Relaxed structures: InGa4Al3Se8

In InGa4Al3Se8, one Al atom in 12 (site 1 of 3) was replaced by Si, Zn or Ge. All runs used one cell of 64 atoms, in which the atoms and the lattice relaxed.

InGa4Al3Se8 (P3m1), relaxed in r2SCAN+D3(BJ):
{"group": "P3m1", "cell": {"a": 3.78, "c": 32.651}, "sites": [["Al", "1a", 0, 0, 0.2048], ["Al", "1b", "1/3", "2/3", 0.5403], ["Al", "1c", "2/3", "1/3", 0.7119], ["Ga", "1b", "1/3", "2/3", 0.0334], ["Ga", "1b", "1/3", "2/3", 0.4643], ["Ga", "1b", "1/3", "2/3", 0.959], ["Ga", "1c", "2/3", "1/3", 0.7879], ["In", "1a", 0, 0, 0.2863], ["Se", "1a", 0, 0, 0.0685], ["Se", "1a", 0, 0, 0.9241], ["Se", "1b", "1/3", "2/3", 0.1705], ["Se", "1b", "1/3", "2/3", 0.3293], ["Se", "1b", "1/3", "2/3", 0.6778], ["Se", "1b", "1/3", "2/3", 0.8233], ["Se", "1c", "2/3", "1/3", 0.4291], ["Se", "1c", "2/3", "1/3", 0.5746]]}

Si substituting for Al (site 1 of 3) in InGa4Al3Se8 (P3m1), 1 in 12, spin-polarized, relaxed in r2SCAN+D3(BJ):
{"group": "P3m1", "cell": {"a": 7.566, "c": 32.552}, "sites": [["Al", "1b", "1/3", "2/3", 0.5412], ["Al", "1c", "2/3", "1/3", 0.2048], ["Al", "3d", 0.0058, 0.5029, 0.7117], ["Al", "3d", 0.1667, 0.3334, 0.2048], ["Al", "3d", 0.3332, 0.1666, 0.5412], ["Ga", "1a", 0, 0, 0.7875], ["Ga", "1b", "1/3", "2/3", 0.0329], ["Ga", "1b", "1/3", "2/3", 0.465], ["Ga", "1b", "1/3", "2/3", 0.9583], ["Ga", "3d", 0.006, 0.503, 0.7873], ["Ga", "3d", 0.3333, 0.1666, 0.4649], ["Ga", "3d", 0.3335, 0.1668, 0.9583], ["Ga", "3d", 0.3336, 0.1668, 0.033], ["In", "1c", "2/3", "1/3", 0.2864], ["In", "3d", 0.1667, 0.3333, 0.2864], ["Se", "1a", 0, 0, 0.4297], ["Se", "1a", 0, 0, 0.5756], ["Se", "1b", "1/3", "2/3", 0.1704], ["Se", "1b", "1/3", "2/3", 0.3294], ["Se", "1b", "1/3", "2/3", 0.676], ["Se", "1b", "1/3", "2/3", 0.8246], ["Se", "1c", "2/3", "1/3", 0.0682], ["Se", "1c", "2/3", "1/3", 0.9231], ["Se", "3d", 0, 0.5, 0.4297], ["Se", "3d", 0.1666, 0.3332, 0.9233], ["Se", "3d", 0.1667, 0.3333, 0.068], ["Se", "3d", 0.3306, 0.1653, 0.6793], ["Se", "3d", 0.3322, 0.1661, 0.8217], ["Se", "3d", 0.3333, 0.1667, 0.1704], ["Se", "3d", 0.3333, 0.1667, 0.3294], ["Se", "3d", 0.5002, 0.0003, 0.5756], ["Si", "1a", 0, 0, 0.7122]]}

Si substituting for Al (site 1 of 3) in InGa4Al3Se8 (P3m1), 1 in 12, spin-polarized, relaxed in rVV10:
{"group": "P3m1", "cell": {"a": 7.74, "c": 32.434}, "sites": [["Al", "1b", "1/3", "2/3", 0.5413], ["Al", "1c", "2/3", "1/3", 0.2044], ["Al", "3d", 0.0022, 0.5011, 0.7113], ["Al", "3d", 0.1667, 0.3333, 0.2044], ["Al", "3d", 0.3333, 0.1667, 0.5413], ["Ga", "1a", 0, 0, 0.7887], ["Ga", "1b", "1/3", "2/3", 0.0338], ["Ga", "1b", "1/3", "2/3", 0.4638], ["Ga", "1b", "1/3", "2/3", 0.9574], ["Ga", "3d", 0.0035, 0.5017, 0.7884], ["Ga", "3d", 0.3333, 0.1666, 0.4638], ["Ga", "3d", 0.3335, 0.1667, 0.9573], ["Ga", "3d", 0.3336, 0.1668, 0.0338], ["In", "1c", "2/3", "1/3", 0.2874], ["In", "3d", 0.1667, 0.3333, 0.2874], ["Se", "1a", 0, 0, 0.4276], ["Se", "1a", 0, 0, 0.5762], ["Se", "1b", "1/3", "2/3", 0.1696], ["Se", "1b", "1/3", "2/3", 0.3312], ["Se", "1b", "1/3", "2/3", 0.676], ["Se", "1b", "1/3", "2/3", 0.8258], ["Se", "1c", "2/3", "1/3", 0.0699], ["Se", "1c", "2/3", "1/3", 0.9211], ["Se", "3d", 0.1666, 0.3332, 0.9214], ["Se", "3d", 0.1666, 0.3332, 0.0698], ["Se", "3d", 0.3328, 0.1664, 0.8241], ["Se", "3d", 0.3333, 0.1667, 0.3313], ["Se", "3d", 0.3333, 0.1667, 0.1696], ["Se", "3d", 0.3366, 0.1683, 0.6774], ["Se", "3d", 0.5, 0, 0.5762], ["Se", "3d", 0.5, 0.0001, 0.4276], ["Si", "1a", 0, 0, 0.7102]]}

Zn substituting for Al (site 1 of 3) in InGa4Al3Se8 (P3m1), 1 in 12, spin-polarized, relaxed in r2SCAN+D3(BJ):
{"group": "P3m1", "cell": {"a": 7.582, "c": 32.256}, "sites": [["Al", "1b", "1/3", "2/3", 0.5427], ["Al", "1c", "2/3", "1/3", 0.2045], ["Al", "3d", 0.1667, 0.3333, 0.2045], ["Al", "3d", 0.3332, 0.1666, 0.5428], ["Al", "3d", 0.5038, 0.0075, 0.7102], ["Ga", "1a", 0, 0, 0.7881], ["Ga", "1b", "1/3", "2/3", 0.032], ["Ga", "1b", "1/3", "2/3", 0.4657], ["Ga", "1b", "1/3", "2/3", 0.9566], ["Ga", "3d", 0.3333, 0.1667, 0.4658], ["Ga", "3d", 0.3333, 0.1667, 0.9565], ["Ga", "3d", 0.3334, 0.1667, 0.0319], ["Ga", "3d", 0.5011, 0.0023, 0.7875], ["In", "1c", "2/3", "1/3", 0.2869], ["In", "3d", 0.1667, 0.3333, 0.2869], ["Se", "1a", 0, 0, 0.4303], ["Se", "1a", 0, 0, 0.577], ["Se", "1b", "1/3", "2/3", 0.17], ["Se", "1b", "1/3", "2/3", 0.3302], ["Se", "1b", "1/3", "2/3", 0.6795], ["Se", "1b", "1/3", "2/3", 0.8223], ["Se", "1c", "2/3", "1/3", 0.0673], ["Se", "1c", "2/3", "1/3", 0.9215], ["Se", "3d", 0.0001, 0.5001, 0.5769], ["Se", "3d", 0.1667, 0.3333, 0.0673], ["Se", "3d", 0.1667, 0.3334, 0.9216], ["Se", "3d", 0.3328, 0.1664, 0.6781], ["Se", "3d", 0.3333, 0.1667, 0.3301], ["Se", "3d", 0.3333, 0.1667, 0.17], ["Se", "3d", 0.3342, 0.1671, 0.8237], ["Se", "3d", 0.5001, 0.0001, 0.4303], ["Zn", "1a", 0, 0, 0.7133]]}

Zn substituting for Al (site 1 of 3) in InGa4Al3Se8 (P3m1), 1 in 12, spin-polarized, relaxed in rVV10:
{"group": "P3m1", "cell": {"a": 7.746, "c": 32.196}, "sites": [["Al", "1b", "1/3", "2/3", 0.5426], ["Al", "1c", "2/3", "1/3", 0.2043], ["Al", "3d", 0.1666, 0.3333, 0.2043], ["Al", "3d", 0.3331, 0.1666, 0.5428], ["Al", "3d", 0.5039, 0.0077, 0.7095], ["Ga", "1a", 0, 0, 0.7885], ["Ga", "1b", "1/3", "2/3", 0.033], ["Ga", "1b", "1/3", "2/3", 0.4645], ["Ga", "1b", "1/3", "2/3", 0.956], ["Ga", "3d", 0.3333, 0.1667, 0.4646], ["Ga", "3d", 0.3333, 0.1667, 0.033], ["Ga", "3d", 0.3334, 0.1667, 0.956], ["Ga", "3d", 0.5012, 0.0025, 0.7881], ["In", "1c", "2/3", "1/3", 0.2879], ["In", "3d", 0.1665, 0.333, 0.2879], ["Se", "1a", 0, 0, 0.4281], ["Se", "1a", 0, 0, 0.5774], ["Se", "1b", "1/3", "2/3", 0.1693], ["Se", "1b", "1/3", "2/3", 0.3317], ["Se", "1b", "1/3", "2/3", 0.6783], ["Se", "1b", "1/3", "2/3", 0.8239], ["Se", "1c", "2/3", "1/3", 0.0694], ["Se", "1c", "2/3", "1/3", 0.92], ["Se", "3d", 0.0002, 0.5001, 0.5773], ["Se", "3d", 0.1667, 0.3333, 0.9201], ["Se", "3d", 0.1667, 0.3333, 0.0694], ["Se", "3d", 0.3334, 0.1667, 0.1693], ["Se", "3d", 0.3334, 0.1667, 0.3319], ["Se", "3d", 0.3342, 0.1671, 0.6767], ["Se", "3d", 0.3345, 0.1673, 0.8254], ["Se", "3d", 0.5, 0.0001, 0.4281], ["Zn", "1a", 0, 0, 0.7126]]}

Ge substituting for Al (site 1 of 3) in InGa4Al3Se8 (P3m1), 1 in 12, spin-polarized, relaxed in r2SCAN+D3(BJ):
{"group": "P3m1", "cell": {"a": 7.577, "c": 32.616}, "sites": [["Al", "1b", "1/3", "2/3", 0.5404], ["Al", "1c", "2/3", "1/3", 0.2048], ["Al", "3d", 0.1667, 0.3334, 0.2048], ["Al", "3d", 0.3331, 0.1666, 0.5405], ["Al", "3d", 0.5009, 0.0018, 0.7114], ["Ga", "1a", 0, 0, 0.7912], ["Ga", "1b", "1/3", "2/3", 0.0334], ["Ga", "1b", "1/3", "2/3", 0.4643], ["Ga", "1b", "1/3", "2/3", 0.9588], ["Ga", "3d", 0.0015, 0.5007, 0.7874], ["Ga", "3d", 0.3332, 0.1666, 0.4644], ["Ga", "3d", 0.3333, 0.1666, 0.9589], ["Ga", "3d", 0.3333, 0.1667, 0.0334], ["Ge", "1a", 0, 0, 0.712], ["In", "1c", "2/3", "1/3", 0.2863], ["In", "3d", "1/6", 0.3333, 0.2863], ["Se", "1a", 0, 0, 0.4292], ["Se", "1a", 0, 0, 0.5748], ["Se", "1b", "1/3", "2/3", 0.1706], ["Se", "1b", "1/3", "2/3", 0.3291], ["Se", "1b", "1/3", "2/3", 0.6782], ["Se", "1b", "1/3", "2/3", 0.8233], ["Se", "1c", "2/3", "1/3", 0.0684], ["Se", "1c", "2/3", "1/3", 0.9241], ["Se", "3d", 0.0002, 0.5001, 0.5746], ["Se", "3d", 0.1666, 0.3333, 0.924], ["Se", "3d", 0.1667, 0.3334, 0.0684], ["Se", "3d", 0.3333, 0.1666, 0.3291], ["Se", "3d", 0.3334, 0.1667, 0.1706], ["Se", "3d", 0.337, 0.1685, 0.8237], ["Se", "3d", 0.3453, 0.1726, 0.6769], ["Se", "3d", 0.5001, 0.0002, 0.4293]]}

Ge substituting for Al (site 1 of 3) in InGa4Al3Se8 (P3m1), 1 in 12, spin-polarized, relaxed in rVV10:
{"group": "P3m1", "cell": {"a": 7.743, "c": 32.505}, "sites": [["Al", "1b", "1/3", "2/3", 0.5403], ["Al", "1c", "2/3", "1/3", 0.2044], ["Al", "3d", 0.1667, 0.3334, 0.2045], ["Al", "3d", 0.3332, 0.1666, 0.5406], ["Al", "3d", 0.5014, 0.0027, 0.7108], ["Ga", "1a", 0, 0, 0.7931], ["Ga", "1b", "1/3", "2/3", 0.0343], ["Ga", "1b", "1/3", "2/3", 0.4631], ["Ga", "1b", "1/3", "2/3", 0.958], ["Ga", "3d", 0.0008, 0.5004, 0.7882], ["Ga", "3d", 0.3332, 0.1666, 0.4633], ["Ga", "3d", 0.3332, 0.1666, 0.0343], ["Ga", "3d", 0.3333, 0.1666, 0.9581], ["Ge", "1a", 0, 0, 0.7114], ["In", "1c", "2/3", "1/3", 0.2873], ["In", "3d", 0.1668, 0.3336, 0.2873], ["Se", "1a", 0, 0, 0.4271], ["Se", "1a", 0, 0, 0.5754], ["Se", "1b", "1/3", "2/3", 0.1697], ["Se", "1b", "1/3", "2/3", 0.3311], ["Se", "1b", "1/3", "2/3", 0.6773], ["Se", "1b", "1/3", "2/3", 0.8247], ["Se", "1c", "2/3", "1/3", 0.0703], ["Se", "1c", "2/3", "1/3", 0.9222], ["Se", "3d", 0.0004, 0.5002, 0.5752], ["Se", "3d", 0.1666, 0.3332, 0.9222], ["Se", "3d", 0.1668, 0.3335, 0.0703], ["Se", "3d", 0.3333, 0.1666, 0.1697], ["Se", "3d", 0.3333, 0.1667, 0.3309], ["Se", "3d", 0.3392, 0.1696, 0.8259], ["Se", "3d", 0.3469, 0.1735, 0.6752], ["Se", "3d", 0.5002, 0.0003, 0.4271]]}
